Crystal record: In5As2Sb3 (R-3m)

The starting structure is that of InSb (Fm-3m), with 2/5 of the Sb replaced by As in one ordered arrangement.

We optimised the atoms and lattice with plane-wave PBEsol in our DFT code, keeping the symmetry. We then ran MVS (VASP) on the result. For comparison we relaxed it with the hybrid HSE06 (our DFT code) and the machine-learned potential MACE-MPA-0.

Computing times, on virtual CPUs of a shared AMD EPYC server
Method | k-points | One run
PBEsol (our DFT code) | 8×8×8 | 74 s on 1 CPU
MVS (VASP) | 8×8×8 | not given
r2SCAN (our DFT code) | 8×8×8 | 59 s on 1 CPU
HSE12 (our DFT code) | 8×8×8 | 72 s on 16 CPUs
HSE06 (our DFT code) | 8×8×8 | 65 s on 16 CPUs
MACE-MPA-0 | n/a | under 1 s on 1 CPU
One run is the wall time to compute the 10-atom cell from scratch, at fixed geometry with those k-points, plus any analysis of its bands, orbitals and charges, which differs between methods.

HSE06 tends to make a metal's bands too wide and its moments too large, so a GGA is often nearer to measurement. MVS is the meta-GGA “made very simple”, a forerunner of SCAN. The density of states is a broadened average over interpolated bands, and can be 20% or more from the value at the Fermi level itself.

The crystal is trigonal (R-3m). Its primitive cell in POSCAR format:
In5As2Sb3
1.0
-4.0933 0 0
2.0466 -3.5449 0
2.0466 1.1816 17.562
As In Sb
2 5 3
Direct
0.798 0.399 0.197
0.202 0.601 0.803
0.8099 0.9049 0.7148
0 0.5 0.5
0.1901 0.0951 0.2852
0.4049 0.7024 0.1074
0.5951 0.2976 0.8926
0.4031 0.2016 0.6047
0.5969 0.7984 0.3953
0 0 0

At 0 K, PBEsol finds no imaginary vibration at the zone centre, though MACE-MPA-0 finds a vibration that is very soft or unstable.

Property | PBEsol | HSE06 | MACE-MPA-0 | MVS
Formation energy (eV/atom) | −0.019 | −0.032 | −0.011 | n/a
Volume per atom (Å³) | 25.48 | 25.93 | 26.55 | n/a
Bulk modulus (GPa) | 61 | n/a | 50 | n/a
Density of states at E_F (states/eV per atom) | 0.55 | 0.48 | n/a | 0.43
Shear modulus (GPa) | 23 | n/a | 19 | n/a
Debye temperature from elasticity (K) | 204 | n/a | 187 | n/a
Highest phonon at Γ (cm⁻¹) | 127 | n/a | 109 | n/a

It has no band gap in PBEsol. It has none in HSE12 or HSE06 either.